Relaxed structures: Ti3Sn

Films of Ti3Sn with (001) faces were cut to different thicknesses. Each has the bulk's composition, and bare surfaces. Indices refer to the conventional cell of the ordered crystal (Cmcm). On the hexagonal axes of the simpler crystal in which Ti and Sn aren't told apart, (001) is of the type {0001}. The in-plane lattice was held at the bulk's, and all atoms relaxed.

Ti3Sn (Cmcm), relaxed in PBE (Quantum ESPRESSO):
{"group": "Cmcm", "cell": {"a": 5.774, "b": 10.507, "c": 4.749}, "sites": [["Sn", "4c", 0, 0.3327, 0.75], ["Ti", "4c", 0, 0.1767, 0.25], ["Ti", "8g", 0.2413, 0.0737, 0.75]]}

The (001) surface of Ti3Sn (Cmcm), 4.7 Å film, relaxed in PBE (Quantum ESPRESSO):
8
Lattice="5.9945 0.0006 0 -2.7814 5.06 0 0 0 15.3732" pbc="T T F"
Sn 0.143 3.373 6.175
Ti 1.642 0.903 6.722
Ti 4.501 0.886 6.666
Ti 3.16 3.325 6.666
Ti 0.053 1.736 8.707
Ti -1.287 4.174 8.707
Ti 1.571 4.158 8.652
Sn 3.07 1.688 9.198

The (001) surface of Ti3Sn (Cmcm), 7.1 Å film, relaxed in PBE (Quantum ESPRESSO):
12
Lattice="5.9945 0.0006 0 -2.7814 5.06 0 0 0 17.7464" pbc="T T F"
Sn 0.175 3.391 6.238
Ti 4.616 0.845 6.589
Ti 1.624 0.893 6.597
Ti 3.187 3.444 6.589
Ti 0.041 1.598 8.873
Sn 3.083 1.694 8.873
Ti -1.411 4.238 8.873
Ti 1.562 4.153 8.873
Ti 1.624 0.893 11.15
Ti 4.616 0.845 11.157
Ti 3.187 3.444 11.157
Sn 0.175 3.391 11.508

The (001) surface of Ti3Sn (Cmcm), 9.5 Å film, relaxed in PBE (Quantum ESPRESSO):
16
Lattice="5.9945 0.0006 0 -2.7814 5.06 0 0 0 20.1196" pbc="T T F"
Sn 0.078 3.338 6.215
Ti 4.465 0.838 6.599
Ti 3.101 3.321 6.599
Ti 1.555 0.855 6.68
Ti 1.567 4.156 8.728
Ti -0.032 1.577 8.822
Ti -1.467 4.188 8.822
Sn 3.022 1.661 8.97
Sn 0.191 3.399 11.15
Ti 4.68 0.873 11.298
Ti 3.245 3.483 11.298
Ti 1.646 0.905 11.391
Ti 1.658 4.206 13.44
Ti 0.112 1.74 13.521
Ti -1.252 4.222 13.521
Sn 3.135 1.723 13.904
